Relaxed structures: Mg4SnGeSi2N8

In Mg4SnGeSi2N8, one Si atom in 4 (site 1 of 2) was replaced by B, Ga or Sb. All runs used one cell of 32 atoms, in which the atoms and the lattice relaxed.

Mg4SnGeSi2N8 (P1), relaxed in r2SCAN (VASP):
32
Lattice="5.1506 5.4888 0.0048 -5.1555 5.4935 -0.0109 -5.1431 -0.0014 6.5785" pbc="T T T"
N -0.487 4.418 0.644
N -0.49 9.909 0.641
Mg -0.002 0.976 0.803
Sn -2.546 4.528 0.832
Sn 2.607 4.525 0.84
Mg -0.004 6.467 0.8
N -3.056 6.511 0.992
N 2.097 6.508 0.999
Si -2.548 1.771 2.501
N -3.063 3.433 2.478
Mg -5.154 3.599 2.522
Mg -0.001 3.596 2.53
Si -2.55 7.262 2.498
N -3.065 8.924 2.475
N -0.794 1.655 2.609
N -0.796 7.146 2.606
N -3.255 1.014 3.91
N -3.258 6.505 3.907
Mg -2.563 4.572 4.098
Ge 0.03 6.448 4.12
Ge -5.123 6.45 4.112
Mg -2.566 10.064 4.095
N -5.634 4.647 4.314
N -0.481 4.645 4.322
N -5.618 2.019 5.6
N -5.62 7.511 5.597
Si -5.084 3.709 5.715
N -3.353 3.741 5.748
Mg -7.733 7.354 5.694
Mg -2.58 7.352 5.702
Si -5.086 9.201 5.712
N -3.355 9.232 5.745

B substituting for Si (site 1 of 2) in Mg4SnGeSi2N8 (P1), 1 in 4, spin-polarized, relaxed in r2SCAN (VASP):
32
Lattice="5.0763 5.4367 0.0054 -5.1394 5.4961 -0.0039 -5.102 0.0306 6.5538" pbc="T T T"
N -0.469 9.854 0.544
N -0.558 4.401 0.646
Mg -0.003 0.976 0.776
Sn -2.623 4.484 0.822
Sn 2.633 4.492 0.802
Mg -0.041 6.441 0.816
N -3.038 6.492 0.958
N 2.044 6.454 1.01
N -3.062 8.89 2.439
Si -2.534 1.766 2.506
N -3.064 3.422 2.496
Mg -5.148 3.614 2.497
Mg -0.019 3.6 2.548
Si -2.547 7.231 2.479
N -0.785 1.654 2.591
N -0.808 7.094 2.618
N -3.211 1.024 3.938
N -3.253 6.468 3.876
Mg -2.525 4.556 4.098
Ge -5.101 6.471 4.098
Mg -2.652 10.006 4.075
Ge -0.011 6.394 4.154
N -5.653 4.678 4.315
N -0.464 4.593 4.396
N -5.623 2.058 5.586
N -5.48 7.614 5.599
Si -5.087 3.734 5.706
N -3.362 3.752 5.725
Mg -2.64 7.311 5.677
Mg -7.67 7.407 5.686
N -3.561 9.16 5.709
B -5.101 9.315 5.697

B substituting for Si (site 1 of 2) in Mg4SnGeSi2N8 (P1), 1 in 4, spin-polarized, relaxed in PBEsol (VASP):
32
Lattice="5.1064 5.4442 0.0111 -5.1271 5.4637 0.0021 -5.111 0.0176 6.5765" pbc="T T T"
N -0.437 9.795 0.553
N -0.538 4.398 0.653
Mg -0.004 0.957 0.779
Sn -2.603 4.488 0.815
Sn 2.651 4.483 0.807
Mg -0.023 6.448 0.81
N -3.03 6.485 0.979
N 2.074 6.454 1.01
Si -2.529 1.757 2.505
N -3.05 3.422 2.494
Mg -5.14 3.595 2.517
Mg -0.007 3.589 2.54
Si -2.53 7.209 2.504
N -3.039 8.875 2.464
N -0.778 1.641 2.596
N -0.783 7.068 2.643
N -3.221 1.02 3.941
N -3.239 6.453 3.908
Mg -2.512 4.535 4.111
Ge -5.1 6.462 4.141
Mg -2.603 9.983 4.104
Ge 0.021 6.39 4.182
N -5.638 4.658 4.334
N -0.403 4.561 4.434
N -5.626 2.035 5.609
N -5.507 7.589 5.622
Si -5.082 3.717 5.729
N -3.351 3.739 5.746
Mg -2.623 7.3 5.701
Mg -7.638 7.356 5.709
B -5.07 9.182 5.748
N -3.522 9.163 5.745

Ga substituting for Si (site 1 of 2) in Mg4SnGeSi2N8 (P1), 1 in 4, spin-polarized, relaxed in r2SCAN (VASP):
32
Lattice="5.1651 5.5735 -0.0096 -5.1318 5.5424 0.0076 -5.1596 -0.0168 6.6421" pbc="T T T"
N -0.459 4.45 0.643
Mg -0.017 0.995 0.831
Mg 0.003 6.511 0.822
N -0.485 10.11 0.783
Sn -2.524 4.601 0.858
Sn 2.604 4.599 0.874
N -3.044 6.582 1.034
N 2.107 6.607 1.011
Si -2.538 1.795 2.524
N -3.032 3.47 2.495
Mg -0.007 3.624 2.529
Si -2.542 7.353 2.532
N -3.065 9.016 2.515
N -0.791 1.685 2.647
Mg -5.134 3.628 2.559
N -0.783 7.272 2.612
N -3.257 1.036 3.932
N -3.236 6.579 3.95
Mg -2.598 4.621 4.138
Ge 0.043 6.576 4.123
Mg -2.513 10.199 4.101
N -0.479 4.788 4.215
Ge -5.117 6.473 4.163
N -5.585 4.65 4.337
N -5.603 2.034 5.652
N -5.659 7.395 5.673
Si -5.076 3.736 5.766
N -3.331 3.774 5.82
Mg -7.741 7.395 5.779
Mg -2.575 7.425 5.754
Ga -5.137 9.241 5.796
N -3.213 9.367 5.772

Ga substituting for Si (site 1 of 2) in Mg4SnGeSi2N8 (P1), 1 in 4, spin-polarized, relaxed in PBEsol (VASP):
32
Lattice="5.1704 5.5668 -0.0029 -5.1454 5.5435 0 -5.1598 -0.0135 6.6485" pbc="T T T"
N -0.456 4.45 0.652
Mg -0.013 0.999 0.83
Mg -0.002 6.515 0.821
N -0.495 10.103 0.773
Sn -2.524 4.587 0.851
Sn 2.606 4.589 0.874
N -3.045 6.575 1.028
N 2.114 6.599 1.013
Si -2.545 1.792 2.529
N -3.046 3.469 2.496
Mg -0.01 3.634 2.545
Si -2.55 7.348 2.533
N -3.073 9.017 2.514
Mg -5.146 3.637 2.557
N -0.785 7.27 2.618
N -0.791 1.682 2.653
N -3.263 1.033 3.939
N -3.251 6.583 3.955
Mg -2.59 4.625 4.138
Ge 0.036 6.558 4.132
Mg -2.526 10.19 4.116
N -0.504 4.786 4.223
Ge -5.128 6.475 4.164
N -5.597 4.654 4.341
N -5.601 2.03 5.655
N -5.662 7.409 5.672
Si -5.083 3.737 5.773
N -3.332 3.777 5.826
Mg -7.754 7.395 5.775
Mg -2.566 7.422 5.762
Ga -5.127 9.263 5.78
N -3.215 9.352 5.792

Sb substituting for Si (site 1 of 2) in Mg4SnGeSi2N8 (P1), 1 in 4, spin-polarized, relaxed in r2SCAN (VASP):
32
Lattice="5.1734 5.648 -0.0219 -5.1802 5.6546 -0.0398 -5.1653 -0.0338 6.6207" pbc="T T T"
N -0.454 4.496 0.632
N -0.535 10.327 0.739
Mg -0.015 1.045 0.841
Sn -2.514 4.69 0.851
Sn 2.565 4.673 0.881
Mg 0.024 6.542 0.862
N -3.098 6.674 1.008
N 2.13 6.693 0.991
Si -2.54 1.826 2.519
N -3.049 3.505 2.454
Mg -5.144 3.692 2.498
Mg -0.023 3.671 2.507
Si -2.58 7.493 2.483
N -0.815 7.461 2.538
N -3.119 9.164 2.462
N -0.789 1.706 2.676
N -3.27 1.05 3.908
N -3.277 6.71 3.906
N -0.576 5.003 4.046
Ge 0.027 6.742 4.035
Mg -2.532 10.37 4.047
Mg -2.646 4.732 4.072
Ge -5.145 6.523 4.105
N -5.592 4.689 4.276
N -5.59 2.075 5.621
Sb -5.231 9.375 5.603
Si -5.077 3.781 5.724
N -5.731 7.267 5.703
Mg -7.832 7.495 5.726
Mg -2.542 7.533 5.716
N -3.219 9.481 5.735
N -3.323 3.817 5.781

Sb substituting for Si (site 1 of 2) in Mg4SnGeSi2N8 (P1), 1 in 4, spin-polarized, relaxed in PBEsol (VASP):
32
Lattice="5.1869 5.6379 -0.0139 -5.1933 5.6441 -0.0357 -5.1761 -0.0267 6.6426" pbc="T T T"
N -0.446 4.488 0.639
Mg -0.012 1.051 0.849
N -0.544 10.316 0.771
Sn -2.511 4.682 0.86
Sn 2.568 4.666 0.89
Mg 0.019 6.542 0.858
N -3.104 6.664 1.018
N 2.13 6.687 0.995
Si -2.551 1.823 2.525
N -3.062 3.505 2.463
Mg -5.158 3.687 2.514
Mg -0.018 3.667 2.517
Si -2.586 7.479 2.501
N -3.126 9.154 2.482
N -0.816 7.436 2.559
N -0.793 1.705 2.687
N -3.285 1.045 3.919
N -3.289 6.706 3.931
Mg -2.661 4.724 4.089
N -0.587 4.97 4.075
Ge -5.158 6.524 4.12
Ge 0.026 6.717 4.056
Mg -2.524 10.356 4.068
N -5.597 4.69 4.297
N -5.594 2.066 5.637
Si -5.085 3.778 5.746
N -5.761 7.292 5.707
Mg -7.863 7.48 5.749
Mg -2.535 7.521 5.742
Sb -5.227 9.373 5.653
N -3.324 3.816 5.807
N -3.203 9.474 5.767
